Relaxed structures: GeF4

In GeF4, every Ge atom was replaced by Sn or Pb. Each began in the structure of GeF4, and the atoms and the lattice relaxed within its symmetry.

GeF4 (I-43m), relaxed in rev-vdW-DF2 (VASP) (doubtful: two programs disagree under rev-vdW-DF2):
{"group": "I-43m", "cell": {"a": 5.401}, "sites": [["F", "8c", 0.1832, 0.1832, 0.8168], ["Ge", "2a", 0, 0, 0]]}

GeF4 (I-43m), relaxed in r2SCAN+D3(BJ) (VASP) (doubtful: two programs disagree under rev-vdW-DF2):
{"group": "I-43m", "cell": {"a": 5.259}, "sites": [["F", "8c", 0.1866, 0.1866, 0.8134], ["Ge", "2a", 0, 0, 0]]}

GeF4 (I-43m), relaxed in LDA (SIESTA):
{"group": "I-43m", "cell": {"a": 5.097}, "sites": [["F", "8c", 0.194, 0.194, 0.806], ["Ge", "2a", 0, 0, 0]]}

SnF4 (I-43m), unstable to distortion according to a learned potential, relaxed in HSE06+D3 (VASP) (doubtful: two programs disagree under rev-vdW-DF2):
{"group": "I-43m", "cell": {"a": 5.19}, "sites": [["F", "8c", 0.212, 0.212, 0.788], ["Sn", "2a", 0, 0, 0]]}

SnF4 (I-43m), unstable to distortion according to a learned potential, relaxed in rev-vdW-DF2 (VASP) (doubtful: two programs disagree under rev-vdW-DF2):
{"group": "I-43m", "cell": {"a": 5.175}, "sites": [["F", "8c", 0.2159, 0.2159, 0.7841], ["Sn", "2a", 0, 0, 0]]}

SnF4 (I-43m), unstable to distortion according to a learned potential, relaxed in r2SCAN+D3(BJ) (VASP) (doubtful: two programs disagree under rev-vdW-DF2):
{"group": "I-43m", "cell": {"a": 5.029}, "sites": [["F", "8c", 0.2217, 0.2217, 0.7783], ["Sn", "2a", 0, 0, 0]]}

SnF4 (I-43m), unstable to distortion according to a learned potential, relaxed in LDA (GPAW):
{"group": "I-43m", "cell": {"a": 4.92}, "sites": [["F", "8c", 0.2242, 0.2242, 0.7758], ["Sn", "2a", 0, 0, 0]]}

PbF4 (I-43m), unstable to distortion according to a learned potential, relaxed in HSE06+D3 (VASP) (doubtful: two programs disagree under rev-vdW-DF2):
{"group": "I-43m", "cell": {"a": 5.251}, "sites": [["F", "8c", 0.2207, 0.2207, 0.7793], ["Pb", "2a", 0, 0, 0]]}

PbF4 (I-43m), unstable to distortion according to a learned potential, relaxed in rev-vdW-DF2 (VASP) (doubtful: two programs disagree under rev-vdW-DF2):
{"group": "I-43m", "cell": {"a": 5.258}, "sites": [["F", "8c", 0.2259, 0.2259, 0.7741], ["Pb", "2a", 0, 0, 0]]}

PbF4 (I-43m), unstable to distortion according to a learned potential, relaxed in r2SCAN+D3(BJ) (VASP) (doubtful: two programs disagree under rev-vdW-DF2):
{"group": "I-43m", "cell": {"a": 5.153}, "sites": [["F", "8c", 0.2293, 0.2293, 0.7707], ["Pb", "2a", 0, 0, 0]]}

PbF4 (I-43m), unstable to distortion according to a learned potential, relaxed in LDA (GPAW):
{"group": "I-43m", "cell": {"a": 5.009}, "sites": [["F", "8c", 0.2362, 0.2362, 0.7638], ["Pb", "2a", 0, 0, 0]]}
